Relaxed structures: YIn2Ga9N12

Biaxial strain was applied to YIn2Ga9N12 in the (010) plane. Positive strain is tensile. Indices refer to the conventional cell of the ordered crystal (P1). The atoms and the rest of the lattice relaxed, so that the only stress is the imposed one.

YIn2Ga9N12 (P1), -3% biaxial strain in the (010) plane, relaxed in PBE:
24
Lattice="0.8104 -6.0791 0.0033 2.4998 2.0004 5.9379 -8.2832 0 0.0009" pbc="T T T"
N -3.746 -5.548 0.966
Ga -4.987 -4.023 0.973
N -1.257 -3.536 0.988
Ga -2.497 -2.004 0.952
N -7.07 -1.507 0.983
Ga -0.031 0.009 1.014
N -4.164 -2.483 1.788
N -6.635 -4.548 1.906
Ga -5.39 -1.002 1.898
N -1.681 -0.505 1.908
Ga -2.091 -5.065 1.963
Ga 0.404 -3.035 1.966
N -2.377 -4.713 3.934
Y -3.809 -2.992 3.906
N 0.094 -2.669 3.926
In -1.272 -0.998 3.943
N -5.648 -0.715 3.919
In 1.266 0.972 3.928
Ga -0.827 -4.071 4.988
Ga 1.632 -2.067 5.022
Ga -4.126 0.001 5.015
N -2.927 -1.486 5.148
N -0.408 0.526 5.096
N 2.821 -3.565 5.178

YIn2Ga9N12 (P1), -1.5% biaxial strain in the (010) plane, relaxed in PBE:
24
Lattice="0.8229 -6.1731 0.0016 2.539 2.033 5.8688 -8.4113 0 0.0002" pbc="T T T"
Ga -2.537 -2.039 0.948
N -3.81 -5.629 0.967
Ga -5.063 -4.084 0.965
N -1.284 -3.586 0.986
N -7.182 -1.523 0.979
Ga -0.03 0.008 0.999
N -4.238 -2.514 1.765
Ga -2.115 -5.153 1.935
N -6.747 -4.611 1.864
Ga 0.411 -3.084 1.936
Ga -5.473 -1.019 1.881
N -1.708 -0.51 1.87
N -2.406 -4.791 3.898
Y -3.842 -3.066 3.87
N 0.09 -2.704 3.891
In -1.281 -1.02 3.906
N -5.747 -0.705 3.886
In 1.287 0.989 3.89
Ga -0.831 -4.141 4.926
Ga -4.181 -0.01 4.949
Ga 1.661 -2.097 4.954
N -0.419 0.541 5.025
N 2.858 -3.603 5.093
N -2.975 -1.503 5.068

YIn2Ga9N12 (P1), +1.5% biaxial strain in the (010) plane, relaxed in PBE:
24
Lattice="0.848 -6.3611 -0.0016 2.6165 2.0979 5.7408 -8.6675 0 0.0001" pbc="T T T"
Ga -5.218 -4.206 0.948
Ga -2.616 -2.105 0.939
N -3.934 -5.793 0.966
N -1.336 -3.687 0.981
N -7.404 -1.557 0.971
Ga -0.032 0.008 0.971
N -4.379 -2.582 1.729
N -6.969 -4.74 1.788
Ga -5.637 -1.053 1.85
N -1.761 -0.519 1.8
Ga -2.167 -5.324 1.886
Ga 0.424 -3.181 1.884
N -2.47 -4.943 3.83
Y -3.92 -3.201 3.812
N 0.082 -2.777 3.826
In -1.301 -1.064 3.836
N -5.943 -0.692 3.826
In 1.328 1.019 3.818
Ga -0.845 -4.281 4.811
Ga 1.718 -2.162 4.831
Ga -4.294 -0.026 4.829
N 2.932 -3.686 4.932
N -3.071 -1.535 4.917
N -0.442 0.567 4.888

YIn2Ga9N12 (P1), +3% biaxial strain in the (010) plane, relaxed in PBE:
24
Lattice="0.8605 -6.4551 -0.0028 2.655 2.1301 5.6818 -8.7956 0 0.0003" pbc="T T T"
Ga -5.297 -4.264 0.941
Ga -2.656 -2.135 0.933
N -3.995 -5.877 0.964
N -1.36 -3.739 0.977
N -7.514 -1.575 0.968
Ga -0.036 0.009 0.957
N -4.447 -2.618 1.715
N -7.078 -4.807 1.753
Ga -5.719 -1.07 1.837
N -1.788 -0.523 1.769
Ga -2.195 -5.407 1.866
Ga 0.43 -3.229 1.861
N -2.503 -5.017 3.8
Y -3.963 -3.263 3.79
N 0.079 -2.815 3.796
In -1.313 -1.086 3.804
N -6.038 -0.69 3.799
In 1.348 1.032 3.785
Ga -0.853 -4.351 4.758
Ga 1.746 -2.196 4.775
N -3.117 -1.55 4.847
Ga -4.35 -0.031 4.775
N -0.453 0.579 4.824
N 2.969 -3.731 4.856

YIn2Ga9N12 (P1), +3% biaxial strain in the (010) plane, other dimensions held, relaxed in PBE:
24
Lattice="0.8605 -6.4551 0 2.6552 2.1274 5.8031 -8.7956 0 0" pbc="T T T"
Ga -2.659 -2.133 0.947
N -3.992 -5.881 0.977
Ga -5.297 -4.262 0.956
N -1.356 -3.743 0.99
N -7.511 -1.581 0.98
Ga -0.036 0.009 0.976
N -7.072 -4.811 1.809
N -4.442 -2.623 1.757
N -1.786 -0.527 1.82
Ga -2.199 -5.405 1.911
Ga 0.43 -3.229 1.906
Ga -5.719 -1.071 1.874
N -2.51 -5.012 3.875
Y -3.976 -3.249 3.861
N 0.082 -2.818 3.871
In -1.319 -1.08 3.88
N -6.034 -0.698 3.871
In 1.343 1.035 3.863
Ga -0.856 -4.35 4.864
Ga 1.746 -2.2 4.884
Ga -4.352 -0.031 4.881
N -0.45 0.573 4.939
N 2.979 -3.742 4.981
N -3.114 -1.559 4.966
